Relaxed structures: CaCuH3

In CaCuH3, one Cu atom in 8 was replaced by Co or Ga. All runs used one cell of 40 atoms, in which the atoms and the lattice relaxed.

Co substituting for Cu in CaCuH3 (Pm-3m), 1 in 8, relaxed in PBEsol (VASP):
{"group": "Pm-3m", "cell": {"a": 7.108}, "sites": [["Ca", "8g", 0.249, 0.249, 0.249], ["Co", "1a", 0, 0, 0], ["Cu", "1b", 0.5, 0.5, 0.5], ["Cu", "3c", 0, 0.5, 0.5], ["Cu", "3d", 0, 0, 0.5], ["H", "6e", 0, 0, 0.2339], ["H", "6f", 0.2498, 0.5, 0.5], ["H", "12h", 0, 0.2488, 0.5]]}

Ga substituting for Cu in CaCuH3 (Pm-3m), 1 in 8, relaxed in PBEsol (VASP):
40
Lattice="7.2337 -0.0384 -0.028 -0.0384 7.2301 -0.0018 -0.028 -0.0018 7.235" pbc="T T T"
Cu 3.611 -0.016 -0.008
Ga 7.228 -0.036 -0.022
H 1.818 3.551 0.023
Cu 3.592 3.599 -0.009
Cu 7.209 3.579 -0.023
H 3.547 5.372 0.024
H 7.116 1.942 0.115
H 5.211 7.18 0.127
H 3.509 0.017 1.838
Ca 1.788 1.816 1.821
Ca 5.349 1.833 1.815
H 3.61 3.567 1.815
H 7.168 3.68 1.822
Ca 1.785 5.383 1.838
Ca 5.347 5.389 1.832
H 0.047 7.094 1.984
H 5.37 -0.009 3.523
H -0.017 1.846 3.523
Cu 3.597 -0.017 3.609
Cu 7.214 -0.037 3.595
H 3.573 1.806 3.641
H 1.785 3.62 3.587
Cu 3.578 3.598 3.609
H 5.371 3.576 3.63
Cu 7.195 3.579 3.595
H 3.583 5.389 3.576
H 7.173 5.35 3.694
H 1.785 7.205 3.694
H 7.109 0.102 5.234
Ca 1.809 1.806 5.386
Ca 5.37 1.813 5.379
H -0.012 3.516 5.395
H 3.545 3.628 5.402
Ca 1.807 5.363 5.402
Ca 5.368 5.379 5.396
H 3.647 7.178 5.38
H 1.944 0.016 7.09
H 0.039 5.253 7.102
H 3.609 1.824 7.193
H 5.338 3.645 7.194
